Relaxed structures: Ta2O5

Shear strain was applied to Ta2O5 between [001] and [010]. The strain is the decrease of the right angle between them, in hundredths of a radian. Only the atoms relaxed in the strained cells.

Ta2O5 (Cm), relaxed in LDA (VASP):
{"group": "Cm", "cell": {"a": 12.572, "b": 6.909, "c": 7.123, "beta": 121.91}, "sites": [["O", "2a", 0.0281, 0.5, 0.1395], ["O", "2a", 0.0339, 0, 0.9135], ["O", "2a", 0.1675, 0, 0.6772], ["O", "2a", 0.2223, 0.5, 0.7174], ["O", "2a", 0.2859, 0, 0.291], ["O", "2a", 0.309, 0.5, 0.3425], ["O", "2a", 0.4441, 0.5, 0.1276], ["O", "4b", 0.1356, 0.2972, 0.9717], ["O", "4b", 0.138, 0.2304, 0.3496], ["O", "4b", 0.335, 0.2106, 0.0326], ["O", "4b", 0.3756, 0.1969, 0.7103], ["Ta", "2a", 0.194, 0.5, 0.4306], ["Ta", "2a", 0.2079, 0, 0.972], ["Ta", "2a", 0.2589, 0.5, 0.0242], ["Ta", "2a", 0.259, 0, 0.5257], ["Ta", "4b", 0.4855, 0.2638, 0.0155]]}

Ta2O5 (Cm), relaxed in PBEsol (CP2K):
{"group": "Cm", "cell": {"a": 12.572, "b": 6.94, "c": 7.104, "beta": 121.8}, "sites": [["O", "2a", 0.0267, 0.5, 0.1365], ["O", "2a", 0.0361, 0, 0.9165], ["O", "2a", 0.1685, 0, 0.6794], ["O", "2a", 0.2212, 0.5, 0.7148], ["O", "2a", 0.2861, 0, 0.2932], ["O", "2a", 0.3069, 0.5, 0.3413], ["O", "2a", 0.4423, 0.5, 0.1241], ["O", "4b", 0.1355, 0.2988, 0.9698], ["O", "4b", 0.1375, 0.2307, 0.3499], ["O", "4b", 0.3362, 0.2096, 0.0347], ["O", "4b", 0.3766, 0.1951, 0.7113], ["Ta", "2a", 0.1915, 0.5, 0.4275], ["Ta", "2a", 0.2107, 0, 0.9749], ["Ta", "2a", 0.2569, 0.5, 0.0221], ["Ta", "2a", 0.26, 0, 0.5283], ["Ta", "4b", 0.4857, 0.2641, 0.0153]]}

Ta2O5 (Cm), +0.75% shear strain between [001] and [010], relaxed in LDA (VASP):
21
Lattice="3.3097 -3.4422 5.3357 3.3356 3.4671 5.3357 -7.1222 -0.0267 0" pbc="T T T"
O -5.842 -0.027 0.596
O -3.413 -0.013 2.038
Ta -5.348 -0.017 2.573
O -0.167 0.002 2.963
Ta -2.022 -0.01 3.266
O -2.232 -1.873 3.863
O 2.217 -1.389 3.888
O 2.222 1.413 3.889
O -2.222 1.852 3.863
O -2.992 -0.012 5.036
Ta -3.597 -1.837 5.486
Ta -3.588 1.809 5.495
O 2.083 -1.349 6.659
O 2.089 1.372 6.668
O -2.473 -1.465 7.094
O -2.469 1.444 7.1
O -0.305 -0.001 7.62
Ta 1.546 0.005 7.907
Ta 5.064 0.016 8.453
O 3.233 0.008 8.884
O 5.804 0.025 10.31

Ta2O5 (Cm), +0.75% shear strain between [001] and [010], relaxed in PBEsol (CP2K):
21
Lattice="3.3003 -3.4579 5.3472 3.3262 3.4829 5.3472 -7.106 -0.0268 0.0024" pbc="T T T"
O -5.844 -0.027 0.621
O -3.401 -0.012 2.073
Ta -5.339 -0.017 2.602
O -0.179 0.002 2.983
Ta -2.024 -0.01 3.304
O -2.221 -1.881 3.881
O 2.199 -1.384 3.897
O 2.203 1.41 3.897
O -2.212 1.859 3.88
O -3.001 -0.012 5.064
Ta -3.596 -1.847 5.497
Ta -3.585 1.819 5.508
O 2.077 -1.342 6.663
O 2.082 1.366 6.672
O -2.461 -1.467 7.097
O -2.459 1.443 7.103
O -0.291 0 7.635
Ta 1.552 0.007 7.914
Ta 5.053 0.013 8.439
O 3.233 0.008 8.887
O 5.793 0.025 10.307

Ta2O5 (Cm), +1.5% shear strain between [001] and [010], relaxed in LDA (VASP):
21
Lattice="3.2967 -3.4297 5.3357 3.3485 3.4795 5.3357 -7.1222 -0.0534 0" pbc="T T T"
O -5.842 -0.053 0.596
O -3.413 -0.026 2.038
Ta -5.348 -0.034 2.572
O -0.167 0.004 2.963
Ta -2.021 -0.02 3.265
O -2.237 -1.883 3.863
O 2.215 -1.377 3.888
O 2.226 1.425 3.889
O -2.217 1.841 3.863
O -2.992 -0.024 5.036
Ta -3.603 -1.85 5.481
Ta -3.583 1.796 5.499
O 2.08 -1.338 6.656
O 2.093 1.383 6.672
O -2.476 -1.476 7.09
O -2.467 1.433 7.102
O -0.304 -0.001 7.621
Ta 1.546 0.011 7.908
Ta 5.064 0.031 8.452
O 3.232 0.015 8.886
O 5.804 0.051 10.309

Ta2O5 (Cm), +1.5% shear strain between [001] and [010], relaxed in PBEsol (CP2K):
21
Lattice="3.2874 -3.4453 5.3472 3.3391 3.4954 5.3472 -7.106 -0.0537 0.0024" pbc="T T T"
O -5.844 -0.053 0.621
O -3.401 -0.025 2.073
Ta -5.339 -0.033 2.602
O -0.179 0.003 2.983
Ta -2.024 -0.019 3.304
O -2.227 -1.891 3.88
O 2.197 -1.37 3.898
O 2.205 1.423 3.897
O -2.207 1.848 3.881
O -3.001 -0.024 5.064
Ta -3.602 -1.861 5.492
Ta -3.579 1.806 5.512
O 2.075 -1.332 6.661
O 2.085 1.376 6.674
O -2.463 -1.478 7.094
O -2.458 1.431 7.107
O -0.291 0 7.636
Ta 1.552 0.014 7.914
Ta 5.053 0.026 8.439
O 3.233 0.016 8.887
O 5.793 0.05 10.307

Ta2O5 (Cm), +2.25% shear strain between [001] and [010], relaxed in LDA (VASP):
21
Lattice="3.2838 -3.4172 5.3357 3.3615 3.492 5.3357 -7.1222 -0.0801 0" pbc="T T T"
O -5.842 -0.08 0.597
O -3.413 -0.039 2.038
Ta -5.348 -0.051 2.573
O -0.168 0.007 2.962
Ta -2.021 -0.031 3.265
O -2.242 -1.894 3.864
O 2.213 -1.364 3.888
O 2.228 1.436 3.89
O -2.212 1.831 3.862
O -2.991 -0.036 5.037
Ta -3.606 -1.864 5.477
Ta -3.578 1.782 5.504
O 2.076 -1.326 6.65
O 2.096 1.395 6.676
O -2.478 -1.487 7.088
O -2.465 1.422 7.106
O -0.305 -0.002 7.621
Ta 1.545 0.016 7.907
Ta 5.064 0.047 8.453
O 3.232 0.023 8.884
O 5.804 0.076 10.309

Ta2O5 (Cm), +2.25% shear strain between [001] and [010], relaxed in PBEsol (CP2K):
21
Lattice="3.2745 -3.4328 5.3472 3.352 3.5079 5.3472 -7.106 -0.0805 0.0024" pbc="T T T"
O -5.845 -0.078 0.622
O -3.4 -0.038 2.073
Ta -5.339 -0.05 2.604
O -0.179 0.004 2.984
Ta -2.024 -0.027 3.304
O -2.233 -1.901 3.879
O 2.196 -1.354 3.9
O 2.208 1.435 3.897
O -2.202 1.838 3.882
O -2.999 -0.036 5.065
Ta -3.608 -1.874 5.487
Ta -3.572 1.792 5.517
O 2.071 -1.325 6.661
O 2.088 1.385 6.675
O -2.466 -1.489 7.092
O -2.456 1.418 7.11
O -0.292 0 7.635
Ta 1.552 0.021 7.913
Ta 5.052 0.038 8.437
O 3.232 0.025 8.886
O 5.794 0.075 10.304
